Relaxed structures: SnGe2Se2Te

In SnGe2Se2Te, every Ge atom was replaced by Zn, Cd, Hg or Pb. Each began in the structure of SnGe2Se2Te, and the atoms and the lattice relaxed within its symmetry.

SnCd2Se2Te (P3m1), held on the lattice of SnGe2Se2Te, relaxed in rev-vdW-DF2 (VASP):
{"group": "P3m1", "cell": {"a": 4.14, "c": 10.532}, "sites": [["Cd", "1b", "1/3", "2/3", 0.9964], ["Cd", "1c", "2/3", "1/3", 0.6893], ["Se", "1a", 0, 0, 0.8382], ["Se", "1c", "2/3", "1/3", 0.146], ["Sn", "1a", 0, 0, 0.3206], ["Te", "1b", "1/3", "2/3", 0.5095]]}
